Relaxed structures: TaNbN2

Films of TaNbN2 with (100) faces were cut to different thicknesses. Each has the bulk's composition, and bare surfaces. Indices refer to the conventional cell of the ordered crystal (Imm2). On the tetragonal axes of the simpler crystal in which Nb and Ta aren't told apart, (100) is of the type {100}. The in-plane lattice was held at the bulk's, and all atoms relaxed.

The (100) surface of TaNbN2 (Imm2), 10.1 Å film, relaxed in PBEsol (Quantum ESPRESSO):
28
Lattice="2.8873 0 0 0 10.2177 0 0 0 21.6618" pbc="T T F"
Ta 1.444 10.089 6.533
N 1.444 6.153 6.626
Nb 0 7.64 6.586
N 0 3.452 6.786
Ta 0 5.123 7.833
Nb 1.444 2.553 7.88
N 0 0.753 7.952
N 1.444 8.549 7.987
N 0 3.395 9.411
N 1.444 5.919 9.386
Nb 0 7.663 9.403
Ta 1.444 10.212 9.392
N 0 0.817 10.831
Nb 1.444 2.557 10.831
Ta 0 5.091 10.831
N 1.444 8.509 10.831
N 0 3.395 12.251
N 1.444 5.919 12.275
Nb 0 7.663 12.259
Ta 1.444 10.212 12.27
N 0 0.753 13.709
N 1.444 8.549 13.675
Nb 1.444 2.553 13.782
Ta 0 5.123 13.829
N 0 3.452 14.876
N 1.444 6.153 15.036
Nb 0 7.64 15.076
Ta 1.444 10.089 15.128
